Relaxed structures: BeHg2Zn2Te5

In BeHg2Zn2Te5, every Hg atom was replaced by Mg, Cd or Pb. Each began in the structure of BeHg2Zn2Te5, and the atoms and the lattice relaxed within its symmetry.

BeHg2Zn2Te5 (R3m), relaxed in r2SCAN:
{"group": "R3m", "cell": {"a": 4.38, "c": 54.292}, "sites": [["Be", "3a", 0, 0, 0.8004], ["Hg", "3a", 0, 0, 0.0045], ["Hg", "3a", 0, 0, 0.598], ["Te", "3a", 0, 0, 0.0561], ["Te", "3a", 0, 0, 0.2429], ["Te", "3a", 0, 0, 0.454], ["Te", "3a", 0, 0, 0.6493], ["Te", "3a", 0, 0, 0.8453], ["Zn", "3a", 0, 0, 0.1945], ["Zn", "3a", 0, 0, 0.4052]]}

BeHg2Zn2Te5 (R3m), relaxed in PBEsol:
{"group": "R3m", "cell": {"a": 4.344, "c": 53.756}, "sites": [["Be", "3a", 0, 0, 0.8002], ["Hg", "3a", 0, 0, 0.0045], ["Hg", "3a", 0, 0, 0.5979], ["Te", "3a", 0, 0, 0.0561], ["Te", "3a", 0, 0, 0.2429], ["Te", "3a", 0, 0, 0.4542], ["Te", "3a", 0, 0, 0.6493], ["Te", "3a", 0, 0, 0.8452], ["Zn", "3a", 0, 0, 0.1944], ["Zn", "3a", 0, 0, 0.4052]]}

BeHg2Zn2Te5 (R3m), relaxed in HISS:
{"group": "R3m", "cell": {"a": 4.365, "c": 53.924}, "sites": [["Be", "3a", 0, 0, 0.8004], ["Hg", "3a", 0, 0, 0.004], ["Hg", "3a", 0, 0, 0.598], ["Te", "3a", 0, 0, 0.0556], ["Te", "3a", 0, 0, 0.2435], ["Te", "3a", 0, 0, 0.454], ["Te", "3a", 0, 0, 0.6494], ["Te", "3a", 0, 0, 0.8454], ["Zn", "3a", 0, 0, 0.1947], ["Zn", "3a", 0, 0, 0.4049]]}

BeHg2Zn2Te5 (R3m), relaxed in HSE06:
{"group": "R3m", "cell": {"a": 4.387, "c": 54.249}, "sites": [["Be", "3a", 0, 0, 0.1996], ["Hg", "3a", 0, 0, 0.402], ["Hg", "3a", 0, 0, 0.9959], ["Te", "3a", 0, 0, 0.1548], ["Te", "3a", 0, 0, 0.3506], ["Te", "3a", 0, 0, 0.5458], ["Te", "3a", 0, 0, 0.7567], ["Te", "3a", 0, 0, 0.9443], ["Zn", "3a", 0, 0, 0.5949], ["Zn", "3a", 0, 0, 0.8054]]}

BeMg2Zn2Te5 (R3m), relaxed in HISS:
{"group": "R3m", "cell": {"a": 4.329, "c": 53.841}, "sites": [["Be", "3a", 0, 0, 0.8005], ["Mg", "3a", 0, 0, 0.0032], ["Mg", "3a", 0, 0, 0.5978], ["Te", "3a", 0, 0, 0.0549], ["Te", "3a", 0, 0, 0.2443], ["Te", "3a", 0, 0, 0.454], ["Te", "3a", 0, 0, 0.6494], ["Te", "3a", 0, 0, 0.8456], ["Zn", "3a", 0, 0, 0.1953], ["Zn", "3a", 0, 0, 0.405]]}

BeMg2Zn2Te5 (R3m), relaxed in HSE06:
{"group": "R3m", "cell": {"a": 4.345, "c": 54.009}, "sites": [["Be", "3a", 0, 0, 0.1995], ["Mg", "3a", 0, 0, 0.4021], ["Mg", "3a", 0, 0, 0.9969], ["Te", "3a", 0, 0, 0.1545], ["Te", "3a", 0, 0, 0.3506], ["Te", "3a", 0, 0, 0.5459], ["Te", "3a", 0, 0, 0.7556], ["Te", "3a", 0, 0, 0.9452], ["Zn", "3a", 0, 0, 0.5951], ["Zn", "3a", 0, 0, 0.8046]]}

BeCd2Zn2Te5 (R3m), relaxed in PBEsol (doubtful: two programs disagree under PBEsol):
{"group": "R3m", "cell": {"a": 4.333, "c": 53.767}, "sites": [["Be", "3a", 0, 0, 0.8002], ["Cd", "3a", 0, 0, 0.0042], ["Cd", "3a", 0, 0, 0.5978], ["Te", "3a", 0, 0, 0.0559], ["Te", "3a", 0, 0, 0.2431], ["Te", "3a", 0, 0, 0.4542], ["Te", "3a", 0, 0, 0.6494], ["Te", "3a", 0, 0, 0.8453], ["Zn", "3a", 0, 0, 0.1945], ["Zn", "3a", 0, 0, 0.4053]]}

BeCd2Zn2Te5 (R3m), relaxed in HISS:
{"group": "R3m", "cell": {"a": 4.36, "c": 54.082}, "sites": [["Be", "3a", 0, 0, 0.8005], ["Cd", "3a", 0, 0, 0.004], ["Cd", "3a", 0, 0, 0.5978], ["Te", "3a", 0, 0, 0.0557], ["Te", "3a", 0, 0, 0.2433], ["Te", "3a", 0, 0, 0.4541], ["Te", "3a", 0, 0, 0.6494], ["Te", "3a", 0, 0, 0.8453], ["Zn", "3a", 0, 0, 0.1947], ["Zn", "3a", 0, 0, 0.4052]]}

BeCd2Zn2Te5 (R3m), relaxed in HSE06:
{"group": "R3m", "cell": {"a": 4.38, "c": 54.362}, "sites": [["Be", "3a", 0, 0, 0.1995], ["Cd", "3a", 0, 0, 0.4023], ["Cd", "3a", 0, 0, 0.996], ["Te", "3a", 0, 0, 0.1548], ["Te", "3a", 0, 0, 0.3506], ["Te", "3a", 0, 0, 0.5457], ["Te", "3a", 0, 0, 0.7567], ["Te", "3a", 0, 0, 0.9442], ["Zn", "3a", 0, 0, 0.5947], ["Zn", "3a", 0, 0, 0.8054]]}

BePb2Zn2Te5 (R3m), unstable to distortion according to a learned potential, relaxed in PBEsol:
{"group": "R3m", "cell": {"a": 4.259, "c": 61.124}, "sites": [["Be", "3a", 0, 0, 0.199], ["Pb", "3a", 0, 0, 0.4061], ["Pb", "3a", 0, 0, 0.9901], ["Te", "3a", 0, 0, 0.1586], ["Te", "3a", 0, 0, 0.352], ["Te", "3a", 0, 0, 0.5431], ["Te", "3a", 0, 0, 0.7679], ["Te", "3a", 0, 0, 0.9347], ["Zn", "3a", 0, 0, 0.587], ["Zn", "3a", 0, 0, 0.8116]]}

BePb2Zn2Te5 (R3m), unstable to distortion according to a learned potential, relaxed in HISS:
{"group": "R3m", "cell": {"a": 4.289, "c": 61.932}, "sites": [["Be", "3a", 0, 0, 0.1988], ["Pb", "3a", 0, 0, 0.4071], ["Pb", "3a", 0, 0, 0.9905], ["Te", "3a", 0, 0, 0.1584], ["Te", "3a", 0, 0, 0.3516], ["Te", "3a", 0, 0, 0.5427], ["Te", "3a", 0, 0, 0.7679], ["Te", "3a", 0, 0, 0.9341], ["Zn", "3a", 0, 0, 0.5869], ["Zn", "3a", 0, 0, 0.8121]]}

BePb2Zn2Te5 (R3m), unstable to distortion according to a learned potential, relaxed in HSE06:
{"group": "R3m", "cell": {"a": 4.311, "c": 62.067}, "sites": [["Be", "3a", 0, 0, 0.8012], ["Pb", "3a", 0, 0, 0.0095], ["Pb", "3a", 0, 0, 0.5931], ["Te", "3a", 0, 0, 0.0657], ["Te", "3a", 0, 0, 0.2323], ["Te", "3a", 0, 0, 0.4573], ["Te", "3a", 0, 0, 0.6484], ["Te", "3a", 0, 0, 0.8415], ["Zn", "3a", 0, 0, 0.188], ["Zn", "3a", 0, 0, 0.4131]]}

BeCd2Zn2Te5 (R3m), held on the lattice of BeHg2Zn2Te5, relaxed in r2SCAN:
{"group": "R3m", "cell": {"a": 4.38, "c": 54.293}, "sites": [["Be", "3a", 0, 0, 0.8005], ["Cd", "3a", 0, 0, 0.0041], ["Cd", "3a", 0, 0, 0.5977], ["Te", "3a", 0, 0, 0.0559], ["Te", "3a", 0, 0, 0.2431], ["Te", "3a", 0, 0, 0.4541], ["Te", "3a", 0, 0, 0.6494], ["Te", "3a", 0, 0, 0.8454], ["Zn", "3a", 0, 0, 0.1946], ["Zn", "3a", 0, 0, 0.4053]]}

BeCd2Zn2Te5 (R3m), held on the lattice of BeHg2Zn2Te5, relaxed in PBEsol:
{"group": "R3m", "cell": {"a": 4.344, "c": 53.756}, "sites": [["Be", "3a", 0, 0, 0.1998], ["Cd", "3a", 0, 0, 0.4023], ["Cd", "3a", 0, 0, 0.9959], ["Te", "3a", 0, 0, 0.1547], ["Te", "3a", 0, 0, 0.3506], ["Te", "3a", 0, 0, 0.5458], ["Te", "3a", 0, 0, 0.7568], ["Te", "3a", 0, 0, 0.944], ["Zn", "3a", 0, 0, 0.5947], ["Zn", "3a", 0, 0, 0.8055]]}

BeCd2Zn2Te5 (R3m), held on the lattice of BeHg2Zn2Te5, relaxed in HISS:
{"group": "R3m", "cell": {"a": 4.365, "c": 53.925}, "sites": [["Be", "3a", 0, 0, 0.1995], ["Cd", "3a", 0, 0, 0.4023], ["Cd", "3a", 0, 0, 0.9961], ["Te", "3a", 0, 0, 0.1546], ["Te", "3a", 0, 0, 0.3506], ["Te", "3a", 0, 0, 0.5458], ["Te", "3a", 0, 0, 0.7566], ["Te", "3a", 0, 0, 0.9442], ["Zn", "3a", 0, 0, 0.5948], ["Zn", "3a", 0, 0, 0.8054]]}

BeCd2Zn2Te5 (R3m), held on the lattice of BeHg2Zn2Te5, relaxed in HSE06:
{"group": "R3m", "cell": {"a": 4.387, "c": 54.249}, "sites": [["Be", "3a", 0, 0, 0.8005], ["Cd", "3a", 0, 0, 0.0039], ["Cd", "3a", 0, 0, 0.5977], ["Te", "3a", 0, 0, 0.0558], ["Te", "3a", 0, 0, 0.2433], ["Te", "3a", 0, 0, 0.4543], ["Te", "3a", 0, 0, 0.6494], ["Te", "3a", 0, 0, 0.8452], ["Zn", "3a", 0, 0, 0.1945], ["Zn", "3a", 0, 0, 0.4053]]}
